Relaxed structures: Ag3PS4

Biaxial strain was applied to Ag3PS4 in the (100) plane. Positive strain is tensile. The atoms and the rest of the lattice relaxed, so that the only stress is the imposed one.

Ag3PS4 (Pmn21), relaxed in r2SCAN+D4:
{"group": "Pmn2_1", "cell": {"a": 7.567, "b": 6.942, "c": 6.383}, "sites": [["Ag", "2a", 0, 0.8414, 0.9701], ["Ag", "4b", 0.2108, 0.711, 0.555], ["P", "2a", 0, 0.2014, 0.5306], ["S", "2a", 0, 0.19, 0.8507], ["S", "2a", 0, 0.9379, 0.3833], ["S", "4b", 0.22, 0.3541, 0.4349]]}

Ag3PS4 (Pmn21), -1% biaxial strain in the (100) plane, relaxed in r2SCAN:
{"group": "Pmn2_1", "cell": {"a": 7.718, "b": 6.84, "c": 6.445}, "sites": [["Ag", "2a", 0, 0.8425, 0.9855], ["Ag", "4b", 0.2223, 0.7074, 0.5521], ["P", "2a", 0, 0.1961, 0.5279], ["S", "2a", 0, 0.1912, 0.8453], ["S", "2a", 0, 0.9245, 0.3905], ["S", "4b", 0.2179, 0.3465, 0.4304]]}

Ag3PS4 (Pmn21), -1% biaxial strain in the (100) plane, relaxed in PBEsol:
{"group": "Pmn2_1", "cell": {"a": 7.642, "b": 6.701, "c": 6.399}, "sites": [["Ag", "2a", 0, 0.8528, 0.0048], ["Ag", "4b", 0.2328, 0.695, 0.5461], ["P", "2a", 0, 0.1882, 0.5251], ["S", "2a", 0, 0.1923, 0.8463], ["S", "2a", 0, 0.9055, 0.397], ["S", "4b", 0.2228, 0.3379, 0.4245]]}

Ag3PS4 (Pmn21), -1% biaxial strain in the (100) plane, relaxed in r2SCAN+D4:
{"group": "Pmn2_1", "cell": {"a": 7.646, "b": 6.873, "c": 6.32}, "sites": [["Ag", "2a", 0, 0.8338, 0.9654], ["Ag", "4b", 0.2115, 0.7157, 0.5554], ["P", "2a", 0, 0.2023, 0.5314], ["S", "2a", 0, 0.1893, 0.8543], ["S", "2a", 0, 0.9373, 0.3807], ["S", "4b", 0.218, 0.3558, 0.4359]]}

Ag3PS4 (Pmn21), -0.5% biaxial strain in the (100) plane, relaxed in r2SCAN:
{"group": "Pmn2_1", "cell": {"a": 7.677, "b": 6.875, "c": 6.477}, "sites": [["Ag", "2a", 0, 0.8472, 0.9902], ["Ag", "4b", 0.2227, 0.704, 0.5512], ["P", "2a", 0, 0.1953, 0.5273], ["S", "2a", 0, 0.1913, 0.8432], ["S", "2a", 0, 0.9242, 0.3923], ["S", "4b", 0.219, 0.345, 0.4295]]}

Ag3PS4 (Pmn21), -0.5% biaxial strain in the (100) plane, relaxed in PBEsol:
{"group": "Pmn2_1", "cell": {"a": 7.596, "b": 6.735, "c": 6.431}, "sites": [["Ag", "2a", 0, 0.8559, 0.0076], ["Ag", "4b", 0.2327, 0.6926, 0.546], ["P", "2a", 0, 0.1879, 0.5248], ["S", "2a", 0, 0.1918, 0.8446], ["S", "2a", 0, 0.9063, 0.3977], ["S", "4b", 0.2239, 0.3373, 0.4238]]}

Ag3PS4 (Pmn21), -0.5% biaxial strain in the (100) plane, relaxed in r2SCAN+D4:
{"group": "Pmn2_1", "cell": {"a": 7.605, "b": 6.907, "c": 6.352}, "sites": [["Ag", "2a", 0, 0.8376, 0.9678], ["Ag", "4b", 0.211, 0.7135, 0.5553], ["P", "2a", 0, 0.202, 0.531], ["S", "2a", 0, 0.1896, 0.8524], ["S", "2a", 0, 0.9378, 0.3818], ["S", "4b", 0.219, 0.3551, 0.4354]]}

Ag3PS4 (Pmn21), +0.5% biaxial strain in the (100) plane, relaxed in r2SCAN:
{"group": "Pmn2_1", "cell": {"a": 7.594, "b": 6.944, "c": 6.543}, "sites": [["Ag", "2a", 0, 0.8567, 0.9997], ["Ag", "4b", 0.2238, 0.6972, 0.5494], ["P", "2a", 0, 0.194, 0.526], ["S", "2a", 0, 0.1916, 0.8391], ["S", "2a", 0, 0.9236, 0.3958], ["S", "4b", 0.2214, 0.3417, 0.4275]]}

Ag3PS4 (Pmn21), +0.5% biaxial strain in the (100) plane, relaxed in PBEsol:
{"group": "Pmn2_1", "cell": {"a": 7.503, "b": 6.803, "c": 6.495}, "sites": [["Ag", "2a", 0, 0.862, 0.0123], ["Ag", "4b", 0.2319, 0.6885, 0.5462], ["P", "2a", 0, 0.1878, 0.5243], ["S", "2a", 0, 0.1911, 0.8413], ["S", "2a", 0, 0.9082, 0.3988], ["S", "4b", 0.2259, 0.3365, 0.4226]]}

Ag3PS4 (Pmn21), +0.5% biaxial strain in the (100) plane, relaxed in r2SCAN+D4:
{"group": "Pmn2_1", "cell": {"a": 7.528, "b": 6.977, "c": 6.416}, "sites": [["Ag", "2a", 0, 0.8457, 0.974], ["Ag", "4b", 0.2111, 0.7082, 0.5544], ["P", "2a", 0, 0.2009, 0.53], ["S", "2a", 0, 0.1903, 0.8486], ["S", "2a", 0, 0.9378, 0.3849], ["S", "4b", 0.2211, 0.3528, 0.4341]]}

Ag3PS4 (Pmn21), +1% biaxial strain in the (100) plane, relaxed in r2SCAN:
{"group": "Pmn2_1", "cell": {"a": 7.551, "b": 6.979, "c": 6.575}, "sites": [["Ag", "2a", 0, 0.8611, 0.0037], ["Ag", "4b", 0.2241, 0.6943, 0.5488], ["P", "2a", 0, 0.1935, 0.5254], ["S", "2a", 0, 0.1916, 0.837], ["S", "2a", 0, 0.9237, 0.3972], ["S", "4b", 0.2226, 0.3404, 0.4267]]}

Ag3PS4 (Pmn21), +1% biaxial strain in the (100) plane, relaxed in PBEsol:
{"group": "Pmn2_1", "cell": {"a": 7.457, "b": 6.836, "c": 6.528}, "sites": [["Ag", "2a", 0, 0.8651, 0.0141], ["Ag", "4b", 0.2311, 0.6869, 0.5465], ["P", "2a", 0, 0.1879, 0.5241], ["S", "2a", 0, 0.191, 0.8397], ["S", "2a", 0, 0.9095, 0.399], ["S", "4b", 0.227, 0.3364, 0.4222]]}

Ag3PS4 (Pmn21), +1% biaxial strain in the (100) plane, relaxed in r2SCAN+D4:
{"group": "Pmn2_1", "cell": {"a": 7.488, "b": 7.011, "c": 6.448}, "sites": [["Ag", "2a", 0, 0.8504, 0.9784], ["Ag", "4b", 0.2113, 0.7054, 0.5536], ["P", "2a", 0, 0.2003, 0.5293], ["S", "2a", 0, 0.1909, 0.8465], ["S", "2a", 0, 0.9375, 0.3866], ["S", "4b", 0.2222, 0.3513, 0.4332]]}

Ag3PS4 (Pmn21), +1% biaxial strain in the (100) plane, other dimensions held, relaxed in r2SCAN:
{"group": "Pmn2_1", "cell": {"a": 7.636, "b": 6.979, "c": 6.575}, "sites": [["Ag", "2a", 0, 0.8586, 0.0048], ["Ag", "4b", 0.2271, 0.6935, 0.547], ["P", "2a", 0, 0.1918, 0.5255], ["S", "2a", 0, 0.1904, 0.8376], ["S", "2a", 0, 0.9207, 0.3995], ["S", "4b", 0.2209, 0.3381, 0.4264]]}

Ag3PS4 (Pmn21), +1% biaxial strain in the (100) plane, other dimensions held, relaxed in PBEsol:
{"group": "Pmn2_1", "cell": {"a": 7.549, "b": 6.836, "c": 6.528}, "sites": [["Ag", "2a", 0, 0.8624, 0.0154], ["Ag", "4b", 0.2345, 0.6862, 0.5446], ["P", "2a", 0, 0.1862, 0.5241], ["S", "2a", 0, 0.1894, 0.8403], ["S", "2a", 0, 0.9063, 0.4017], ["S", "4b", 0.2252, 0.334, 0.4219]]}

Ag3PS4 (Pmn21), +1% biaxial strain in the (100) plane, other dimensions held, relaxed in r2SCAN+D4:
{"group": "Pmn2_1", "cell": {"a": 7.566, "b": 7.011, "c": 6.448}, "sites": [["Ag", "2a", 0, 0.8475, 0.9785], ["Ag", "4b", 0.2133, 0.7047, 0.5523], ["P", "2a", 0, 0.1987, 0.5296], ["S", "2a", 0, 0.1898, 0.8472], ["S", "2a", 0, 0.9351, 0.3882], ["S", "4b", 0.2206, 0.3494, 0.4331]]}
